Relaxed structures: Sr2Cu2O5

A uniaxial stress strained Sr2Cu2O5 along [100]. Positive strain is tensile. The atoms and the rest of the lattice relaxed, so that the only stress is the imposed one.

Sr2Cu2O5 (Pbam), relaxed in r2SCAN:
{"group": "Pbam", "cell": {"a": 5.478, "b": 10.885, "c": 3.703}, "sites": [["Cu", "4h", 0.2437, 0.3782, 0.5], ["O", "2b", 0, 0, 0.5], ["O", "4g", 0.2039, 0.402, 0], ["O", "4h", 0.0111, 0.7318, 0.5], ["Sr", "4g", 0.2165, 0.1349, 0]]}

Sr2Cu2O5 (Pbam), relaxed in PBEsol:
{"group": "Pbam", "cell": {"a": 5.448, "b": 10.85, "c": 3.686}, "sites": [["Cu", "4h", 0.2425, 0.3773, 0.5], ["O", "2b", 0, 0, 0.5], ["O", "4g", 0.2003, 0.4029, 0], ["O", "4h", 0.016, 0.7334, 0.5], ["Sr", "4g", 0.2144, 0.1347, 0]]}

Sr2Cu2O5 (Pbam), relaxed in HSE06:
{"group": "Pbam", "cell": {"a": 5.526, "b": 10.969, "c": 3.663}, "sites": [["Cu", "4h", 0.2404, 0.3857, 0.5], ["O", "2b", 0, 0, 0.5], ["O", "4g", 0.2088, 0.4073, 0], ["O", "4h", 0.0023, 0.7223, 0.5], ["Sr", "4g", 0.215, 0.1375, 0]]}

Sr2Cu2O5 (Pbam), relaxed in HSEsol:
{"group": "Pbam", "cell": {"a": 5.452, "b": 10.824, "c": 3.629}, "sites": [["Cu", "4h", 0.2407, 0.385, 0.5], ["O", "2b", 0, 0, 0.5], ["O", "4g", 0.2076, 0.4062, 0], ["O", "4h", 0.0034, 0.7238, 0.5], ["Sr", "4g", 0.2151, 0.1375, 0]]}

Sr2Cu2O5 (Pbam), -2.4% uniaxial strain along [100], relaxed in r2SCAN:
{"group": "Pbam", "cell": {"a": 5.347, "b": 10.956, "c": 3.728}, "sites": [["Cu", "4h", 0.2412, 0.3784, 0.5], ["O", "2b", 0, 0, 0.5], ["O", "4g", 0.2044, 0.4013, 0], ["O", "4h", 0.0159, 0.7319, 0.5], ["Sr", "4g", 0.2148, 0.1344, 0]]}

Sr2Cu2O5 (Pbam), -2.4% uniaxial strain along [100], relaxed in PBEsol:
{"group": "Pbam", "cell": {"a": 5.317, "b": 10.932, "c": 3.71}, "sites": [["Cu", "4h", 0.24, 0.3776, 0.5], ["O", "2b", 0, 0, 0.5], ["O", "4g", 0.201, 0.4025, 0], ["O", "4h", 0.0204, 0.7334, 0.5], ["Sr", "4g", 0.2127, 0.1342, 0]]}

Sr2Cu2O5 (Pbam), -2.4% uniaxial strain along [100], relaxed in HSE06:
{"group": "Pbam", "cell": {"a": 5.395, "b": 11.051, "c": 3.681}, "sites": [["Cu", "4h", 0.2382, 0.3853, 0.5], ["O", "2b", 0, 0, 0.5], ["O", "4g", 0.2079, 0.4063, 0], ["O", "4h", 0.0073, 0.7226, 0.5], ["Sr", "4g", 0.2141, 0.1365, 0]]}

Sr2Cu2O5 (Pbam), -2.4% uniaxial strain along [100], relaxed in HSEsol:
{"group": "Pbam", "cell": {"a": 5.322, "b": 10.904, "c": 3.648}, "sites": [["Cu", "4h", 0.2382, 0.3847, 0.5], ["O", "2b", 0, 0, 0.5], ["O", "4g", 0.2068, 0.4054, 0], ["O", "4h", 0.0085, 0.7241, 0.5], ["Sr", "4g", 0.2137, 0.1366, 0]]}

Sr2Cu2O5 (Pbam), -1.2% uniaxial strain along [100], relaxed in r2SCAN:
{"group": "Pbam", "cell": {"a": 5.412, "b": 10.92, "c": 3.715}, "sites": [["Cu", "4h", 0.2424, 0.3783, 0.5], ["O", "2b", 0, 0, 0.5], ["O", "4g", 0.2042, 0.4017, 0], ["O", "4h", 0.0135, 0.7318, 0.5], ["Sr", "4g", 0.2157, 0.1347, 0]]}

Sr2Cu2O5 (Pbam), -1.2% uniaxial strain along [100], relaxed in PBEsol:
{"group": "Pbam", "cell": {"a": 5.383, "b": 10.891, "c": 3.698}, "sites": [["Cu", "4h", 0.2413, 0.3775, 0.5], ["O", "2b", 0, 0, 0.5], ["O", "4g", 0.2006, 0.4027, 0], ["O", "4h", 0.0182, 0.7334, 0.5], ["Sr", "4g", 0.2135, 0.1344, 0]]}

Sr2Cu2O5 (Pbam), -1.2% uniaxial strain along [100], relaxed in HSE06:
{"group": "Pbam", "cell": {"a": 5.462, "b": 11.009, "c": 3.671}, "sites": [["Cu", "4h", 0.2393, 0.3855, 0.5], ["O", "2b", 0, 0, 0.5], ["O", "4g", 0.2083, 0.4068, 0], ["O", "4h", 0.0047, 0.7225, 0.5], ["Sr", "4g", 0.2146, 0.137, 0]]}

Sr2Cu2O5 (Pbam), -1.2% uniaxial strain along [100], relaxed in HSEsol:
{"group": "Pbam", "cell": {"a": 5.387, "b": 10.863, "c": 3.638}, "sites": [["Cu", "4h", 0.2394, 0.3848, 0.5], ["O", "2b", 0, 0, 0.5], ["O", "4g", 0.2071, 0.4058, 0], ["O", "4h", 0.0058, 0.724, 0.5], ["Sr", "4g", 0.2144, 0.1371, 0]]}

Sr2Cu2O5 (Pbam), +1.2% uniaxial strain along [100], relaxed in r2SCAN:
{"group": "Pbam", "cell": {"a": 5.544, "b": 10.852, "c": 3.691}, "sites": [["Cu", "4h", 0.2448, 0.3783, 0.5], ["O", "2b", 0, 0, 0.5], ["O", "4g", 0.204, 0.4024, 0], ["O", "4h", 0.0087, 0.7316, 0.5], ["Sr", "4g", 0.2172, 0.1353, 0]]}

Sr2Cu2O5 (Pbam), +1.2% uniaxial strain along [100], relaxed in PBEsol:
{"group": "Pbam", "cell": {"a": 5.513, "b": 10.812, "c": 3.676}, "sites": [["Cu", "4h", 0.2437, 0.3773, 0.5], ["O", "2b", 0, 0, 0.5], ["O", "4g", 0.2003, 0.4031, 0], ["O", "4h", 0.0138, 0.7333, 0.5], ["Sr", "4g", 0.2151, 0.135, 0]]}

Sr2Cu2O5 (Pbam), +1.2% uniaxial strain along [100], relaxed in HSE06:
{"group": "Pbam", "cell": {"a": 5.594, "b": 10.928, "c": 3.654}, "sites": [["Cu", "4h", 0.2413, 0.386, 0.5], ["O", "2b", 0, 0, 0.5], ["O", "4g", 0.2097, 0.4078, 0], ["O", "4h", 0, 0.2781, 0.5], ["Sr", "4g", 0.215, 0.1381, 0]]}

Sr2Cu2O5 (Pbam), +1.2% uniaxial strain along [100], relaxed in HSEsol:
{"group": "Pbam", "cell": {"a": 5.518, "b": 10.785, "c": 3.621}, "sites": [["Cu", "4h", 0.2417, 0.3852, 0.5], ["O", "2b", 0, 0, 0.5], ["O", "4g", 0.2082, 0.4067, 0], ["O", "4h", 0.001, 0.7235, 0.5], ["Sr", "4g", 0.2154, 0.138, 0]]}

Sr2Cu2O5 (Pbam), +2.4% uniaxial strain along [100], relaxed in r2SCAN:
{"group": "Pbam", "cell": {"a": 5.61, "b": 10.819, "c": 3.681}, "sites": [["Cu", "4h", 0.2458, 0.3784, 0.5], ["O", "2b", 0, 0, 0.5], ["O", "4g", 0.2044, 0.4028, 0], ["O", "4h", 0.0065, 0.7314, 0.5], ["Sr", "4g", 0.2178, 0.1357, 0]]}

Sr2Cu2O5 (Pbam), +2.4% uniaxial strain along [100], relaxed in PBEsol:
{"group": "Pbam", "cell": {"a": 5.579, "b": 10.773, "c": 3.666}, "sites": [["Cu", "4h", 0.2448, 0.3772, 0.5], ["O", "2b", 0, 0, 0.5], ["O", "4g", 0.2005, 0.4033, 0], ["O", "4h", 0.0118, 0.7331, 0.5], ["Sr", "4g", 0.2156, 0.1354, 0]]}

Sr2Cu2O5 (Pbam), +2.4% uniaxial strain along [100], relaxed in HSE06:
{"group": "Pbam", "cell": {"a": 5.661, "b": 10.888, "c": 3.647}, "sites": [["Cu", "4h", 0.242, 0.3863, 0.5], ["O", "2b", 0, 0, 0.5], ["O", "4g", 0.211, 0.4084, 0], ["O", "4h", 0.002, 0.2786, 0.5], ["Sr", "4g", 0.2145, 0.1387, 0]]}

Sr2Cu2O5 (Pbam), +2.4% uniaxial strain along [100], relaxed in HSEsol:
{"group": "Pbam", "cell": {"a": 5.584, "b": 10.746, "c": 3.613}, "sites": [["Cu", "4h", 0.2426, 0.3854, 0.5], ["O", "2b", 0, 0, 0.5], ["O", "4g", 0.2092, 0.4072, 0], ["O", "4h", 0.0011, 0.2769, 0.5], ["Sr", "4g", 0.2154, 0.1386, 0]]}

Sr2Cu2O5 (Pbam), +2.4% uniaxial strain along [100], other dimensions held, relaxed in r2SCAN:
{"group": "Pbam", "cell": {"a": 5.61, "b": 10.885, "c": 3.703}, "sites": [["Cu", "4h", 0.2469, 0.3781, 0.5], ["O", "2b", 0, 0, 0.5], ["O", "4g", 0.2073, 0.4022, 0], ["O", "4h", 0.0053, 0.731, 0.5], ["Sr", "4g", 0.2183, 0.1355, 0]]}

Sr2Cu2O5 (Pbam), +2.4% uniaxial strain along [100], other dimensions held, relaxed in PBEsol:
{"group": "Pbam", "cell": {"a": 5.579, "b": 10.851, "c": 3.686}, "sites": [["Cu", "4h", 0.2461, 0.3768, 0.5], ["O", "2b", 0, 0, 0.5], ["O", "4g", 0.2038, 0.4029, 0], ["O", "4h", 0.0104, 0.7329, 0.5], ["Sr", "4g", 0.2164, 0.1351, 0]]}

Sr2Cu2O5 (Pbam), +2.4% uniaxial strain along [100], other dimensions held, relaxed in HSE06:
{"group": "Pbam", "cell": {"a": 5.661, "b": 10.967, "c": 3.662}, "sites": [["Cu", "4h", 0.2426, 0.3863, 0.5], ["O", "2b", 0, 0, 0.5], ["O", "4g", 0.2127, 0.4084, 0], ["O", "4h", 0.0031, 0.279, 0.5], ["Sr", "4g", 0.215, 0.1384, 0]]}

Sr2Cu2O5 (Pbam), +2.4% uniaxial strain along [100], other dimensions held, relaxed in HSEsol:
{"group": "Pbam", "cell": {"a": 5.584, "b": 10.821, "c": 3.629}, "sites": [["Cu", "4h", 0.2434, 0.3854, 0.5], ["O", "2b", 0, 0, 0.5], ["O", "4g", 0.211, 0.4071, 0], ["O", "4h", 0.0023, 0.2772, 0.5], ["Sr", "4g", 0.2161, 0.1383, 0]]}
